Relaxed structures: BaSnO3

In BaSnO3, one Ba atom in 6 was replaced by Na, Rb or Sr. All runs used one cell of 30 atoms, in which the atoms and the lattice relaxed.

BaSnO3 (Imma), relaxed in PBEsol (our DFT code):
{"group": "Imma", "cell": {"a": 5.828, "b": 8.237, "c": 5.838}, "sites": [["Ba", "4e", 0, 0.25, 0.5002], ["O", "4e", 0, 0.25, 0.0225], ["O", "8g", 0.25, 0.0114, 0.75], ["Sn", "4a", 0, 0, 0]]}

Na substituting for Ba in BaSnO3 (Imma), 1 in 6, relaxed in PBEsol (our DFT code):
{"group": "Imm2", "cell": {"a": 8.218, "b": 17.447, "c": 5.819}, "sites": [["Ba", "2a", 0, 0, 0.2499], ["Ba", "4d", 0, 0.1668, 0.7493], ["Ba", "4d", 0, 0.3345, 0.2499], ["Na", "2b", 0, 0.5, 0.7386], ["O", "2a", 0, 0, 0.7259], ["O", "2b", 0, 0.5, 0.2964], ["O", "4d", 0, 0.1672, 0.2723], ["O", "4d", 0, 0.3309, 0.7259], ["O", "8e", 0.2323, 0.0848, 0.9954], ["O", "8e", 0.2391, 0.4164, 0.002], ["O", "8e", 0.2393, 0.2505, 0.0011], ["Sn", "4c", 0.2465, 0.5, 0.2505], ["Sn", "8e", 0.2484, 0.3346, 0.7499]]}

Na substituting for Ba in BaSnO3 (Imma), 1 in 6, relaxed in r2SCAN (VASP) (doubtful):
{"group": "Imm2", "cell": {"a": 8.252, "b": 17.492, "c": 5.83}, "sites": [["Ba", "2a", 0, 0, 0.2501], ["Ba", "4d", 0, 0.1667, 0.7505], ["Ba", "4d", 0, 0.3349, 0.2501], ["Na", "2b", 0, 0.5, 0.7261], ["O", "2a", 0, 0, 0.7483], ["O", "2b", 0, 0.5, 0.2637], ["O", "4d", 0, 0.1671, 0.2524], ["O", "4d", 0, 0.3319, 0.7479], ["O", "8e", 0.2457, 0.0839, 0.9982], ["O", "8e", 0.2483, 0.0842, 0.5039], ["O", "8e", 0.2491, 0.2499, 0.0002], ["Sn", "4c", 0.247, 0.5, 0.2498], ["Sn", "8e", 0.2484, 0.3346, 0.7504]]}

Rb substituting for Ba in BaSnO3 (Imma), 1 in 6, relaxed in PBEsol (our DFT code):
{"group": "Immm", "cell": {"a": 5.834, "b": 8.253, "c": 17.501}, "sites": [["Ba", "2a", 0, 0, 0], ["Ba", "4i", 0, 0, 0.3339], ["Ba", "4j", 0, 0.5, 0.3334], ["O", "2b", 0, 0.5, 0.5], ["O", "2c", 0, 0, 0.5], ["O", "4i", 0, 0, 0.1688], ["O", "4j", 0, 0.5, 0.1706], ["O", "8k", 0.25, 0.25, 0.25], ["O", "16o", 0.2446, 0.2577, 0.4148], ["Rb", "2d", 0, 0.5, 0], ["Sn", "4h", 0, 0.2483, 0.5], ["Sn", "8l", 0, 0.2509, 0.166]]}

Rb substituting for Ba in BaSnO3 (Imma), 1 in 6, relaxed in r2SCAN (VASP) (doubtful):
{"group": "Immm", "cell": {"a": 5.852, "b": 8.278, "c": 17.552}, "sites": [["Ba", "2a", 0, 0, 0], ["Ba", "4i", 0, 0, 0.3343], ["Ba", "4j", 0, 0.5, 0.3333], ["O", "2b", 0, 0.5, 0.5], ["O", "2c", 0, 0, 0.5], ["O", "4i", 0, 0, 0.1682], ["O", "4j", 0, 0.5, 0.1702], ["O", "8k", 0.25, 0.25, 0.25], ["O", "16o", 0.2451, 0.2565, 0.415], ["Rb", "2d", 0, 0.5, 0], ["Sn", "4h", 0, 0.2482, 0.5], ["Sn", "8l", 0, 0.2509, 0.1659]]}

Sr substituting for Ba in BaSnO3 (Imma), 1 in 6, relaxed in PBEsol (our DFT code):
{"group": "Imm2", "cell": {"a": 8.201, "b": 17.429, "c": 5.834}, "sites": [["Ba", "2a", 0, 0, 0.247], ["Ba", "4d", 0, 0.1674, 0.7525], ["Ba", "4d", 0, 0.334, 0.2506], ["O", "2a", 0, 0, 0.712], ["O", "2b", 0, 0.5, 0.3069], ["O", "4d", 0, 0.1652, 0.2863], ["O", "4d", 0, 0.3345, 0.7146], ["O", "8e", 0.2231, 0.4193, 0.9929], ["O", "8e", 0.2314, 0.084, 0.9969], ["O", "8e", 0.2331, 0.2511, 0.0036], ["Sn", "4c", 0.2483, 0.5, 0.2494], ["Sn", "8e", 0.2493, 0.334, 0.7506], ["Sr", "2b", 0, 0.5, 0.7512]]}

Sr substituting for Ba in BaSnO3 (Imma), 1 in 6, relaxed in r2SCAN (VASP) (doubtful):
{"group": "Imm2", "cell": {"a": 8.24, "b": 17.493, "c": 5.839}, "sites": [["Ba", "2a", 0, 0, 0.2488], ["Ba", "4d", 0, 0.1668, 0.751], ["Ba", "4d", 0, 0.3339, 0.2506], ["O", "2a", 0, 0, 0.7311], ["O", "2b", 0, 0.5, 0.2827], ["O", "4d", 0, 0.1655, 0.2678], ["O", "4d", 0, 0.3349, 0.7325], ["O", "8e", 0.235, 0.4184, 0.9954], ["O", "8e", 0.2421, 0.2505, 0.0015], ["O", "8e", 0.2424, 0.0832, 0.9997], ["Sn", "4c", 0.2485, 0.5, 0.2496], ["Sn", "8e", 0.2493, 0.3339, 0.7502], ["Sr", "2b", 0, 0.5, 0.7472]]}

Sr substituting for Ba in BaSnO3 (Imma), 1 in 6, relaxed in HSE06 (our DFT code) (doubtful):
{"group": "Imm2", "cell": {"a": 8.217, "b": 17.437, "c": 5.814}, "sites": [["Ba", "2b", 0, 0.5, 0.7512], ["Ba", "4d", 0, 0.166, 0.75], ["Ba", "4d", 0, 0.3331, 0.2489], ["O", "2a", 0, 0, 0.7248], ["O", "2b", 0, 0.5, 0.2643], ["O", "4d", 0, 0.1652, 0.2633], ["O", "4d", 0, 0.3344, 0.7367], ["O", "8e", 0.2379, 0.0818, 0.0038], ["O", "8e", 0.2438, 0.2496, 0.9987], ["O", "8e", 0.2449, 0.4169, 0.9998], ["Sn", "4c", 0.2486, 0, 0.7504], ["Sn", "8e", 0.2493, 0.1662, 0.2498], ["Sr", "2a", 0, 0, 0.2532]]}
